Relaxed structures: C10H24P2O4

A uniaxial stress strained C10H24P2O4 along [001]. Positive strain is tensile. The atoms and the rest of the lattice relaxed, so that the only stress is the imposed one.

C10H24P2O4 (C2/m), -2% uniaxial strain along [001], relaxed in rVV10:
{"group": "C2/m", "cell": {"a": 12.613, "b": 8.69, "c": 7.844, "beta": 120.03}, "sites": [["C", "4g", 0, 0.0917, 0], ["C", "4i", 0.1479, 0.5, 0.3532], ["C", "4i", 0.2459, 0, 0.6907], ["C", "8j", 0.1673, 0.1462, 0.6105], ["H", "4i", 0.1863, 0.5, 0.5138], ["H", "4i", 0.2127, 0, 0.9972], ["H", "8j", 0.0905, 0.3967, 0.2936], ["H", "8j", 0.0973, 0.1512, 0.6542], ["H", "8j", 0.1156, 0.3623, 0.9651], ["H", "8j", 0.1213, 0.1458, 0.4486], ["H", "8j", 0.2244, 0.2501, 0.6651], ["O", "8j", 0.0631, 0.1573, 0.9359], ["P", "4i", 0.1877, 0.5, 0.0395]]}

C10H24P2O4 (C2/m), -2% uniaxial strain along [001], relaxed in r2SCAN+D3(BJ):
{"group": "C2/m", "cell": {"a": 12.518, "b": 8.624, "c": 7.892, "beta": 119.51}, "sites": [["C", "4g", 0, 0.0918, 0], ["C", "4i", 0.1458, 0.5, 0.3491], ["C", "4i", 0.2473, 0, 0.6932], ["C", "8j", 0.1692, 0.1463, 0.6139], ["H", "4i", 0.183, 0.5, 0.5067], ["H", "4i", 0.2116, 0, 0.9931], ["H", "8j", 0.0889, 0.3966, 0.2902], ["H", "8j", 0.0983, 0.1509, 0.6559], ["H", "8j", 0.117, 0.3626, 0.9688], ["H", "8j", 0.1249, 0.1456, 0.4551], ["H", "8j", 0.226, 0.2501, 0.6682], ["O", "8j", 0.0601, 0.1571, 0.9316], ["P", "4i", 0.1888, 0.5, 0.0431]]}

C10H24P2O4 (C2/m), -1% uniaxial strain along [001], relaxed in rVV10:
{"group": "C2/m", "cell": {"a": 12.443, "b": 8.657, "c": 7.922, "beta": 119.35}, "sites": [["C", "4g", 0, 0.0921, 0], ["C", "4i", 0.1444, 0.5, 0.3548], ["C", "4i", 0.2479, 0, 0.6891], ["C", "8j", 0.1686, 0.1466, 0.6106], ["H", "4i", 0.1824, 0.5, 0.5128], ["H", "4i", 0.2118, 0, 0.99], ["H", "8j", 0.0868, 0.3963, 0.2965], ["H", "8j", 0.0975, 0.1514, 0.6541], ["H", "8j", 0.1147, 0.3613, 0.9707], ["H", "8j", 0.1231, 0.1462, 0.4514], ["H", "8j", 0.2259, 0.2511, 0.664], ["O", "8j", 0.0578, 0.158, 0.9252], ["P", "4i", 0.1869, 0.5, 0.0455]]}

C10H24P2O4 (C2/m), -1% uniaxial strain along [001], relaxed in r2SCAN+D3(BJ):
{"group": "C2/m", "cell": {"a": 12.344, "b": 8.594, "c": 7.971, "beta": 118.88}, "sites": [["C", "4g", 0, 0.0921, 0], ["C", "4i", 0.1425, 0.5, 0.3517], ["C", "4i", 0.2494, 0, 0.6915], ["C", "8j", 0.1705, 0.1467, 0.6141], ["H", "4i", 0.1797, 0.5, 0.5069], ["H", "4i", 0.2116, 0, 0.9868], ["H", "8j", 0.0853, 0.3962, 0.2943], ["H", "8j", 0.0988, 0.1511, 0.6563], ["H", "8j", 0.1153, 0.3616, 0.9745], ["H", "8j", 0.1263, 0.146, 0.4578], ["H", "8j", 0.2276, 0.251, 0.667], ["O", "8j", 0.0563, 0.1577, 0.9239], ["P", "4i", 0.1872, 0.5, 0.0489]]}

C10H24P2O4 (C2/m), +1% uniaxial strain along [001], relaxed in rVV10:
{"group": "C2/m", "cell": {"a": 12.271, "b": 8.59, "c": 8.081, "beta": 118.87}, "sites": [["C", "4g", 0, 0.0927, 0], ["C", "4i", 0.1409, 0.5, 0.3541], ["C", "4i", 0.2498, 0, 0.6892], ["C", "8j", 0.1699, 0.1477, 0.6126], ["H", "4i", 0.1787, 0.5, 0.5084], ["H", "4i", 0.2106, 0, 0.9814], ["H", "8j", 0.0828, 0.3955, 0.2975], ["H", "8j", 0.0976, 0.1526, 0.6552], ["H", "8j", 0.1135, 0.3599, 0.9765], ["H", "8j", 0.1247, 0.1471, 0.4573], ["H", "8j", 0.2276, 0.2531, 0.6644], ["O", "8j", 0.0521, 0.1593, 0.9162], ["P", "4i", 0.186, 0.5, 0.0519]]}

C10H24P2O4 (C2/m), +1% uniaxial strain along [001], relaxed in r2SCAN+D3(BJ):
{"group": "C2/m", "cell": {"a": 12.095, "b": 8.529, "c": 8.134, "beta": 118.16}, "sites": [["C", "4g", 0, 0.0927, 0], ["C", "4i", 0.1374, 0.5, 0.3524], ["C", "4i", 0.2475, 0.5, 0.3089], ["C", "8j", 0.1726, 0.1477, 0.6163], ["H", "4i", 0.1747, 0.5, 0.5036], ["H", "4i", 0.2113, 0, 0.9778], ["H", "8j", 0.0795, 0.3954, 0.2972], ["H", "8j", 0.0991, 0.152, 0.6577], ["H", "8j", 0.1126, 0.3601, 0.9812], ["H", "8j", 0.1288, 0.1471, 0.4641], ["H", "8j", 0.2302, 0.253, 0.6674], ["O", "8j", 0.0498, 0.159, 0.9135], ["P", "4i", 0.1849, 0.5, 0.0562]]}

C10H24P2O4 (C2/m), +2% uniaxial strain along [001], relaxed in rVV10:
{"group": "C2/m", "cell": {"a": 12.184, "b": 8.562, "c": 8.161, "beta": 118.65}, "sites": [["C", "4g", 0, 0.093, 0], ["C", "4i", 0.139, 0.5, 0.3536], ["C", "4i", 0.2491, 0.5, 0.3107], ["C", "8j", 0.1706, 0.1482, 0.6136], ["H", "4i", 0.1767, 0.5, 0.506], ["H", "4i", 0.2099, 0, 0.9771], ["H", "8j", 0.0807, 0.3951, 0.2977], ["H", "8j", 0.0976, 0.153, 0.6556], ["H", "8j", 0.1129, 0.3594, 0.9792], ["H", "8j", 0.1256, 0.1475, 0.4602], ["H", "8j", 0.2285, 0.2539, 0.6647], ["O", "8j", 0.0499, 0.1599, 0.9131], ["P", "4i", 0.1855, 0.5, 0.0549]]}

C10H24P2O4 (C2/m), +2% uniaxial strain along [001], relaxed in r2SCAN+D3(BJ):
{"group": "C2/m", "cell": {"a": 12.005, "b": 8.501, "c": 8.216, "beta": 118.02}, "sites": [["C", "4g", 0, 0.093, 0], ["C", "4i", 0.1355, 0.5, 0.3522], ["C", "4i", 0.2463, 0.5, 0.3089], ["C", "8j", 0.1732, 0.1482, 0.6171], ["H", "4i", 0.1729, 0.5, 0.5017], ["H", "4i", 0.2108, 0, 0.9734], ["H", "8j", 0.0773, 0.395, 0.2976], ["H", "8j", 0.0992, 0.1526, 0.6581], ["H", "8j", 0.1117, 0.3596, 0.9838], ["H", "8j", 0.1294, 0.1474, 0.4666], ["H", "8j", 0.2312, 0.2538, 0.6674], ["O", "8j", 0.0474, 0.1596, 0.9106], ["P", "4i", 0.1841, 0.5, 0.0591]]}

C10H24P2O4 (C2/m), +2% uniaxial strain along [001], other dimensions held, relaxed in rVV10:
{"group": "C2/m", "cell": {"a": 12.366, "b": 8.623, "c": 8.161, "beta": 119.39}, "sites": [["C", "4g", 0, 0.0924, 0], ["C", "4i", 0.1425, 0.5, 0.3522], ["C", "4i", 0.2491, 0, 0.6902], ["C", "8j", 0.1694, 0.1473, 0.6134], ["H", "4i", 0.1807, 0.5, 0.5056], ["H", "4i", 0.2106, 0, 0.98], ["H", "8j", 0.0844, 0.3959, 0.2955], ["H", "8j", 0.0975, 0.1525, 0.6552], ["H", "8j", 0.114, 0.3605, 0.9774], ["H", "8j", 0.1238, 0.1467, 0.4589], ["H", "8j", 0.2271, 0.2521, 0.6653], ["O", "8j", 0.0547, 0.1587, 0.922], ["P", "4i", 0.1864, 0.5, 0.0522]]}

C10H24P2O4 (C2/m), +2% uniaxial strain along [001], other dimensions held, relaxed in r2SCAN+D3(BJ):
{"group": "C2/m", "cell": {"a": 12.299, "b": 8.571, "c": 8.213, "beta": 119.08}, "sites": [["C", "4g", 0, 0.0924, 0], ["C", "4i", 0.1407, 0.5, 0.3483], ["C", "4i", 0.2496, 0.5, 0.3074], ["C", "8j", 0.1712, 0.1472, 0.6165], ["H", "4i", 0.178, 0.5, 0.4991], ["H", "4i", 0.2103, 0, 0.9767], ["H", "8j", 0.0831, 0.3959, 0.2921], ["H", "8j", 0.0988, 0.152, 0.6565], ["H", "8j", 0.1149, 0.361, 0.9808], ["H", "8j", 0.1273, 0.1465, 0.4646], ["H", "8j", 0.2287, 0.2518, 0.6684], ["O", "8j", 0.0532, 0.1583, 0.9211], ["P", "4i", 0.187, 0.5, 0.0552]]}
